Relaxed structures: BN

A uniaxial stress strained BN along [1-100]. Positive strain is tensile. The atoms and the rest of the lattice relaxed, so that the only stress is the imposed one.

BN (P63mc), -2.4% uniaxial strain along [1-100], relaxed in PBE (VASP):
{"group": "Cmc2_1", "cell": {"a": 2.565, "b": 4.32, "c": 4.23}, "sites": [["B", "4a", 0, 0.3334, 0.9996], ["N", "4a", 0, 0.3319, 0.6254]]}

BN (P63mc), -2.4% uniaxial strain along [1-100], relaxed in revPBE (Quantum ESPRESSO):
{"group": "Cmc2_1", "cell": {"a": 2.568, "b": 4.326, "c": 4.236}, "sites": [["B", "4a", 0, 0.3334, 0.9997], ["N", "4a", 0, 0.332, 0.6253]]}

BN (P63mc), -2.4% uniaxial strain along [1-100], relaxed in LDA (SIESTA):
{"group": "Cmc2_1", "cell": {"a": 2.539, "b": 4.277, "c": 4.189}, "sites": [["B", "4a", 0, 0.3332, 0.9993], ["N", "4a", 0, 0.3318, 0.6257]]}

BN (P63mc), -1.2% uniaxial strain along [1-100], relaxed in PBE (VASP):
{"group": "Cmc2_1", "cell": {"a": 2.56, "b": 4.373, "c": 4.228}, "sites": [["B", "4a", 0, 0.3334, 0.9997], ["N", "4a", 0, 0.3327, 0.6253]]}

BN (P63mc), -1.2% uniaxial strain along [1-100], relaxed in revPBE (Quantum ESPRESSO):
{"group": "Cmc2_1", "cell": {"a": 2.563, "b": 4.379, "c": 4.234}, "sites": [["B", "4a", 0, 0.3334, 0.9998], ["N", "4a", 0, 0.3327, 0.6252]]}

BN (P63mc), -1.2% uniaxial strain along [1-100], relaxed in LDA (SIESTA):
{"group": "Cmc2_1", "cell": {"a": 2.534, "b": 4.329, "c": 4.187}, "sites": [["B", "4a", 0, 0.3333, 0.9995], ["N", "4a", 0, 0.3326, 0.6255]]}

BN (P63mc), +1.2% uniaxial strain along [1-100], relaxed in PBE (VASP):
{"group": "Cmc2_1", "cell": {"a": 2.551, "b": 4.479, "c": 4.223}, "sites": [["B", "4a", 0, 0.3332, 0.4998], ["N", "4a", 0, 0.3339, 0.1252]]}

BN (P63mc), +1.2% uniaxial strain along [1-100], relaxed in revPBE (Quantum ESPRESSO):
{"group": "Cmc2_1", "cell": {"a": 2.555, "b": 4.485, "c": 4.229}, "sites": [["B", "4a", 0, 0.3331, 0.4999], ["N", "4a", 0, 0.3338, 0.1251]]}

BN (P63mc), +1.2% uniaxial strain along [1-100], relaxed in LDA (SIESTA):
{"group": "Cmc2_1", "cell": {"a": 2.526, "b": 4.434, "c": 4.182}, "sites": [["B", "4a", 0, 0.3333, 0.4997], ["N", "4a", 0, 0.334, 0.1253]]}

BN (P63mc), +2.4% uniaxial strain along [1-100], relaxed in PBE (VASP):
{"group": "Cmc2_1", "cell": {"a": 2.548, "b": 4.532, "c": 4.22}, "sites": [["B", "4a", 0, 0.3329, 0.4999], ["N", "4a", 0, 0.3343, 0.1251]]}

BN (P63mc), +2.4% uniaxial strain along [1-100], relaxed in revPBE (Quantum ESPRESSO):
{"group": "Cmc2_1", "cell": {"a": 2.552, "b": 4.539, "c": 4.226}, "sites": [["B", "4a", 0, 0.3328, 0.4999], ["N", "4a", 0, 0.3342, 0.1251]]}

BN (P63mc), +2.4% uniaxial strain along [1-100], relaxed in LDA (SIESTA):
{"group": "Cmc2_1", "cell": {"a": 2.522, "b": 4.487, "c": 4.18}, "sites": [["B", "4a", 0, 0.3331, 0.4998], ["N", "4a", 0, 0.3345, 0.1252]]}

BN (P63mc), +2.4% uniaxial strain along [1-100], other dimensions held, relaxed in PBE (VASP):
{"group": "Cmc2_1", "cell": {"a": 2.555, "b": 4.532, "c": 4.225}, "sites": [["B", "4a", 0, 0.3329, 0.4999], ["N", "4a", 0, 0.3342, 0.1251]]}

BN (P63mc), +2.4% uniaxial strain along [1-100], other dimensions held, relaxed in revPBE (Quantum ESPRESSO):
{"group": "Cmc2_1", "cell": {"a": 2.559, "b": 4.539, "c": 4.231}, "sites": [["B", "4a", 0, 0.3329, 0.4999], ["N", "4a", 0, 0.3341, 0.1251]]}

BN (P63mc), +2.4% uniaxial strain along [1-100], other dimensions held, relaxed in LDA (SIESTA):
{"group": "Cmc2_1", "cell": {"a": 2.53, "b": 4.487, "c": 4.185}, "sites": [["B", "4a", 0, 0.3331, 0.4998], ["N", "4a", 0, 0.3344, 0.1252]]}
